Relaxed structures: Cu3BiS4

In Cu3BiS4, every S atom was replaced by Se or Te. Each began in the structure of Cu3BiS4, and the atoms and the lattice relaxed within its symmetry.

Cu3BiS4 (P-43m), relaxed in r2SCAN-L (VASP):
{"group": "P-43m", "cell": {"a": 5.474}, "sites": [["Bi", "1a", 0, 0, 0], ["Cu", "3c", 0, 0.5, 0.5], ["S", "4e", 0.2754, 0.2754, 0.2754]]}

Cu3BiSe4 (P-43m), relaxed in PBEsol (GPAW):
{"group": "P-43m", "cell": {"a": 5.683}, "sites": [["Bi", "1a", 0, 0, 0], ["Cu", "3c", 0, 0.5, 0.5], ["Se", "4e", 0.2763, 0.2763, 0.2763]]}

Cu3BiSe4 (P-43m), relaxed in r2SCAN-L (VASP):
{"group": "P-43m", "cell": {"a": 5.756}, "sites": [["Bi", "1a", 0, 0, 0], ["Cu", "3c", 0, 0.5, 0.5], ["Se", "4e", 0.2751, 0.2751, 0.2751]]}

Cu3BiTe4 (P-43m), relaxed in PBEsol (GPAW):
{"group": "P-43m", "cell": {"a": 6.063}, "sites": [["Bi", "1a", 0, 0, 0], ["Cu", "3c", 0, 0.5, 0.5], ["Te", "4e", 0.2776, 0.2776, 0.2776]]}

Cu3BiTe4 (P-43m), relaxed in r2SCAN-L (VASP):
{"group": "P-43m", "cell": {"a": 6.149}, "sites": [["Bi", "1a", 0, 0, 0], ["Cu", "3c", 0, 0.5, 0.5], ["Te", "4e", 0.2759, 0.2759, 0.2759]]}

Cu3BiSe4 (P-43m), held on the lattice of Cu3BiS4, relaxed in r2SCAN (VASP):
{"group": "P-43m", "cell": {"a": 5.448}, "sites": [["Bi", "1a", 0, 0, 0], ["Cu", "3c", 0, 0.5, 0.5], ["Se", "4e", 0.2768, 0.2768, 0.2768]]}

Cu3BiSe4 (P-43m), held on the lattice of Cu3BiS4, relaxed in PBEsol (GPAW):
{"group": "P-43m", "cell": {"a": 5.415}, "sites": [["Bi", "1a", 0, 0, 0], ["Cu", "3c", 0, 0.5, 0.5], ["Se", "4e", 0.2779, 0.2779, 0.2779]]}

Cu3BiSe4 (P-43m), held on the lattice of Cu3BiS4, relaxed in r2SCAN-L (VASP):
{"group": "P-43m", "cell": {"a": 5.472}, "sites": [["Bi", "1a", 0, 0, 0], ["Cu", "3c", 0, 0.5, 0.5], ["Se", "4e", 0.2769, 0.2769, 0.2769]]}
